Relaxed structures: Co3Pt4Cu5

A uniaxial stress strained Co3Pt4Cu5 along [11-20]. Positive strain is tensile. Indices refer to the conventional cell of the ordered crystal (P3m1). The atoms and the rest of the lattice relaxed, so that the only stress is the imposed one.

Co3Pt4Cu5 (P3m1), spin-polarized, relaxed in PBEsol:
{"group": "P3m1", "cell": {"a": 2.636, "c": 25.291}, "sites": [["Co", "1a", 0, 0, 0.003], ["Co", "1b", "1/3", "2/3", 0.0754], ["Co", "1b", "1/3", "2/3", 0.7657], ["Cu", "1a", 0, 0, 0.154], ["Cu", "1a", 0, 0, 0.3272], ["Cu", "1a", 0, 0, 0.844], ["Cu", "1b", "1/3", "2/3", 0.4052], ["Cu", "1c", "2/3", "1/3", 0.9232], ["Pt", "1a", 0, 0, 0.4905], ["Pt", "1a", 0, 0, 0.6838], ["Pt", "1c", "2/3", "1/3", 0.2407], ["Pt", "1c", "2/3", "1/3", 0.5875]]}

Co3Pt4Cu5 (P3m1), -1.5% uniaxial strain along [11-20], spin-polarized, relaxed in PBEsol:
{"group": "Cm", "cell": {"a": 4.589, "b": 2.596, "c": 25.387, "beta": 90.01}, "sites": [["Co", "2a", 0.0004, 0, 0.0029], ["Co", "2a", 0.1699, 0.5, 0.0754], ["Co", "2a", 0.1711, 0.5, 0.7657], ["Cu", "2a", 0.1708, 0.5, 0.4051], ["Cu", "2a", 0.3282, 0, 0.9232], ["Cu", "2a", 0.4988, 0.5, 0.1539], ["Cu", "2a", 0.499, 0.5, 0.3272], ["Cu", "2a", 0.4997, 0.5, 0.844], ["Pt", "2a", 0.0003, 0, 0.4905], ["Pt", "2a", 0.0012, 0, 0.6838], ["Pt", "2a", 0.3281, 0, 0.2406], ["Pt", "2a", 0.3325, 0, 0.5875]]}

Co3Pt4Cu5 (P3m1), -1.5% uniaxial strain along [11-20], spin-polarized, relaxed in r2SCAN:
{"group": "Cm", "cell": {"a": 4.608, "b": 2.607, "c": 25.695, "beta": 90.01}, "sites": [["Co", "2a", 0.0007, 0, 0.0034], ["Co", "2a", 0.1701, 0.5, 0.0761], ["Co", "2a", 0.1713, 0.5, 0.766], ["Cu", "2a", 0.1706, 0.5, 0.4043], ["Cu", "2a", 0.3276, 0, 0.9237], ["Cu", "2a", 0.4984, 0.5, 0.1547], ["Cu", "2a", 0.4988, 0.5, 0.3272], ["Cu", "2a", 0.4989, 0.5, 0.8448], ["Pt", "2a", 0.0001, 0, 0.4889], ["Pt", "2a", 0.0009, 0, 0.6836], ["Pt", "2a", 0.3281, 0, 0.241], ["Pt", "2a", 0.3346, 0, 0.5863]]}

Co3Pt4Cu5 (P3m1), -0.75% uniaxial strain along [11-20], spin-polarized, relaxed in PBEsol:
{"group": "Cm", "cell": {"a": 4.577, "b": 2.616, "c": 25.34, "beta": 90.01}, "sites": [["Co", "2a", 0.0002, 0, 0.003], ["Co", "2a", 0.1683, 0.5, 0.0754], ["Co", "2a", 0.1688, 0.5, 0.7657], ["Cu", "2a", 0.1689, 0.5, 0.4051], ["Cu", "2a", 0.3307, 0, 0.9232], ["Cu", "2a", 0.4994, 0.5, 0.1539], ["Cu", "2a", 0.4995, 0.5, 0.3272], ["Cu", "2a", 0.4998, 0.5, 0.844], ["Pt", "2a", 0.0003, 0, 0.4905], ["Pt", "2a", 0.0006, 0, 0.6838], ["Pt", "2a", 0.3307, 0, 0.2406], ["Pt", "2a", 0.3329, 0, 0.5875]]}

Co3Pt4Cu5 (P3m1), -0.75% uniaxial strain along [11-20], spin-polarized, relaxed in r2SCAN:
{"group": "Cm", "cell": {"a": 4.596, "b": 2.627, "c": 25.645, "beta": 90.01}, "sites": [["Co", "2a", 0.0003, 0, 0.0035], ["Co", "2a", 0.1684, 0.5, 0.0762], ["Co", "2a", 0.169, 0.5, 0.7659], ["Cu", "2a", 0.1687, 0.5, 0.4043], ["Cu", "2a", 0.3304, 0, 0.9237], ["Cu", "2a", 0.4992, 0.5, 0.1547], ["Cu", "2a", 0.4994, 0.5, 0.8448], ["Cu", "2a", 0.4994, 0.5, 0.3272], ["Pt", "2a", 0.0001, 0, 0.4889], ["Pt", "2a", 0.0004, 0, 0.6835], ["Pt", "2a", 0.3307, 0, 0.241], ["Pt", "2a", 0.3339, 0, 0.5863]]}

Co3Pt4Cu5 (P3m1), +0.75% uniaxial strain along [11-20], spin-polarized, relaxed in PBEsol:
{"group": "Cm", "cell": {"a": 4.554, "b": 2.656, "c": 25.241, "beta": 90.01}, "sites": [["Co", "2a", 0.0003, 0, 0.003], ["Co", "2a", 0.3351, 0, 0.0755], ["Co", "2a", 0.3354, 0, 0.7656], ["Cu", "2a", 0.1639, 0.5, 0.9232], ["Cu", "2a", 0.3357, 0, 0.4052], ["Cu", "2a", 0.4995, 0.5, 0.154], ["Cu", "2a", 0.4996, 0.5, 0.3272], ["Cu", "2a", 0.4996, 0.5, 0.844], ["Pt", "2a", 0.0004, 0, 0.4905], ["Pt", "2a", 0.0005, 0, 0.6838], ["Pt", "2a", 0.164, 0.5, 0.2407], ["Pt", "2a", 0.1661, 0.5, 0.5875]]}

Co3Pt4Cu5 (P3m1), +0.75% uniaxial strain along [11-20], spin-polarized, relaxed in r2SCAN:
{"group": "Cm", "cell": {"a": 4.572, "b": 2.666, "c": 25.544, "beta": 90.01}, "sites": [["Co", "2a", 0.0004, 0, 0.0035], ["Co", "2a", 0.3352, 0, 0.0762], ["Co", "2a", 0.3357, 0, 0.7658], ["Cu", "2a", 0.1636, 0.5, 0.9236], ["Cu", "2a", 0.3356, 0, 0.4044], ["Cu", "2a", 0.4992, 0.5, 0.1548], ["Cu", "2a", 0.4993, 0.5, 0.8447], ["Cu", "2a", 0.4995, 0.5, 0.3272], ["Pt", "2a", 0.0002, 0, 0.489], ["Pt", "2a", 0.0005, 0, 0.6834], ["Pt", "2a", 0.1639, 0.5, 0.241], ["Pt", "2a", 0.1669, 0.5, 0.5863]]}

Co3Pt4Cu5 (P3m1), +1.5% uniaxial strain along [11-20], spin-polarized, relaxed in PBEsol:
{"group": "Cm", "cell": {"a": 4.542, "b": 2.675, "c": 25.19, "beta": 90.02}, "sites": [["Co", "2a", 0.0006, 0, 0.003], ["Co", "2a", 0.337, 0, 0.0755], ["Co", "2a", 0.3375, 0, 0.7656], ["Cu", "2a", 0.161, 0.5, 0.9232], ["Cu", "2a", 0.3381, 0, 0.4052], ["Cu", "2a", 0.499, 0.5, 0.154], ["Cu", "2a", 0.4992, 0.5, 0.3272], ["Cu", "2a", 0.4993, 0.5, 0.844], ["Pt", "2a", 0.0007, 0, 0.4905], ["Pt", "2a", 0.0009, 0, 0.6837], ["Pt", "2a", 0.1613, 0.5, 0.2407], ["Pt", "2a", 0.1654, 0.5, 0.5875]]}

Co3Pt4Cu5 (P3m1), +1.5% uniaxial strain along [11-20], spin-polarized, relaxed in r2SCAN:
{"group": "Cm", "cell": {"a": 4.56, "b": 2.686, "c": 25.489, "beta": 90.02}, "sites": [["Co", "2a", 0.0008, 0, 0.0035], ["Co", "2a", 0.3372, 0, 0.0762], ["Co", "2a", 0.3383, 0, 0.7658], ["Cu", "2a", 0.1604, 0.5, 0.9236], ["Cu", "2a", 0.3378, 0, 0.4043], ["Cu", "2a", 0.4985, 0.5, 0.1548], ["Cu", "2a", 0.4985, 0.5, 0.8448], ["Cu", "2a", 0.4989, 0.5, 0.3272], ["Pt", "2a", 0.0004, 0, 0.489], ["Pt", "2a", 0.001, 0, 0.6834], ["Pt", "2a", 0.1611, 0.5, 0.241], ["Pt", "2a", 0.167, 0.5, 0.5863]]}

Co3Pt4Cu5 (P3m1), +1.5% uniaxial strain along [11-20], other dimensions held, spin-polarized, relaxed in PBEsol:
{"group": "Cm", "cell": {"a": 4.566, "b": 2.675, "c": 25.292, "beta": 90.0}, "sites": [["Co", "2a", 0.0005, 0, 0.0031], ["Co", "2a", 0.3359, 0, 0.0755], ["Co", "2a", 0.3364, 0, 0.7653], ["Cu", "2a", 0.1626, 0.5, 0.9232], ["Cu", "2a", 0.3367, 0, 0.4053], ["Cu", "2a", 0.4992, 0.5, 0.1541], ["Cu", "2a", 0.4994, 0.5, 0.3273], ["Cu", "2a", 0.4995, 0.5, 0.8438], ["Pt", "2a", 0.0005, 0, 0.4906], ["Pt", "2a", 0.0007, 0, 0.6836], ["Pt", "2a", 0.1627, 0.5, 0.2408], ["Pt", "2a", 0.166, 0.5, 0.5874]]}

Co3Pt4Cu5 (P3m1), +1.5% uniaxial strain along [11-20], other dimensions held, spin-polarized, relaxed in r2SCAN:
{"group": "Cm", "cell": {"a": 4.584, "b": 2.686, "c": 25.595, "beta": 90.0}, "sites": [["Co", "2a", 0.0006, 0, 0.0036], ["Co", "2a", 0.3361, 0, 0.0762], ["Co", "2a", 0.3369, 0, 0.7656], ["Cu", "2a", 0.1621, 0.5, 0.9236], ["Cu", "2a", 0.3364, 0, 0.4045], ["Cu", "2a", 0.4988, 0.5, 0.155], ["Cu", "2a", 0.499, 0.5, 0.8446], ["Cu", "2a", 0.4991, 0.5, 0.3272], ["Pt", "2a", 0.0001, 0, 0.489], ["Pt", "2a", 0.0008, 0, 0.6833], ["Pt", "2a", 0.1626, 0.5, 0.2411], ["Pt", "2a", 0.1674, 0.5, 0.5862]]}
